Ge5S8Se2 (P-3m1)

This crystal was built from Sn5S8Se2 (P3m1; itself made from SnS2 by substitution) by rearranging the S and Se atoms into a pattern of space group P-3m1, then replacing Sn by Ge.

Method
VASP relaxed the cell in PBE+D3(BJ), with PBE PAW potentials (S, Ge_d, Se), a 500 eV cutoff, Gaussian smearing of 0.1 eV.

Computing times, on virtual CPUs of a shared server
Method | k-points | One run
PBE+D3(BJ) (VASP) | 11×11×1 | 5.7 min on 2 CPUs
r2SCAN+rVV10 (VASP) | 11×11×1 | 27 min on 6 CPUs
One run is the wall time to compute the 15-atom cell from scratch, at fixed geometry with those k-points, plus any analysis of its bands, orbitals and charges, which differs between methods.

The density of states is a broadened average over interpolated bands, and can be 20% or more from the value at the Fermi level itself. The formation energy's elemental references include the S8 molecule.

Structure
The crystal is trigonal (P-3m1). Its primitive cell in extended XYZ format, in Å:
15
Lattice="3.4463 0 0 -1.7232 2.9846 0 0 0 28.9953" pbc="T T T"
S 1.723 0.995 1.655
S 0 0 4.575
S 1.723 0.995 7.348
S 0 0 10.271
S 1.723 0.995 13.044
S 1.723 0.995 18.74
S 0 0 15.967
S 0 0 21.66
Se 1.723 0.995 24.611
Se 0 0 27.699
Ge 0 1.99 0.27
Ge 0 1.99 5.962
Ge 0 1.99 11.657
Ge 0 1.99 17.353
Ge 0 1.99 23.045

Properties
Property | PBE+D3(BJ)
Formation energy (eV/atom) | −0.295
Volume per atom (Å³) | 19.88
Density of states within 0.4 eV of E_F (states/eV per atom) | 0.14

It has no band gap in PBE+D3(BJ), and the states at the Fermi level are mainly Se p and S p.